Crystal record: PbZn4S5 (I4/mmm)

PbZn4S5 was derived from PbSn4S5 (I4/mmm; itself made from PbSn4Te5 by substitution) by replacing Sn by Zn.

Method
VASP relaxed the cell in PBEsol, with PBE PAW potentials (S, Zn, Pb_d), a 500 eV cutoff, Gaussian smearing of 0.1 eV. A copy was also relaxed with the machine-learned potential PET-OMat-S.

Computing times, on virtual CPUs of a shared server
Method | k-points | One run
PBEsol (VASP) | 8×8×8 | 3.4 min on 2 CPUs
PET-OMat-S | n/a | under 1 s on 1 CPU
One run is the wall time to compute the 10-atom cell from scratch, at fixed geometry with those k-points, plus any analysis of its bands, orbitals and charges, which differs between methods.

A machine-learned potential finds that this structure, once disturbed, distorts and gains at least 253 meV per atom. The density of states is a broadened average over interpolated bands, and can be 20% or more from the value at the Fermi level itself. The orbitals' densities at the program's own Fermi level add up to more than the PBEsol density of states. Two such values in three are over 10% too low, and some by half. The formation energy's elemental references include the S8 molecule.

Properties
Method | Formation energy (eV/atom) | Volume per atom (Å³) | Density of states at E_F (states/eV per atom)
PBEsol | −0.431 | 18.07 | 0.12
PET-OMat-S | −0.400 | 19.15 | n/a

It has no band gap in PBEsol, and the states at the Fermi level are mainly S p and Zn s.

Stability
At 0 K, PET-OMat-S finds it unstable, with imaginary vibration at the zone centre (down to 147i cm⁻¹).

Structure
{"space_group": "I4/mmm (No. 139)", "abc_angstrom": [3.761, 3.761, 25.545], "angles": [90, 90, 90], "sites": [["S", "4e", 0, 0, 0.1093], ["S", "2b", 0, 0, 0.5], ["S", "4e", 0, 0, 0.2972], ["Zn", "4e", 0, 0, 0.3916], ["Zn", "4e", 0, 0, 0.2033], ["Pb", "2a", 0, 0, 0]]}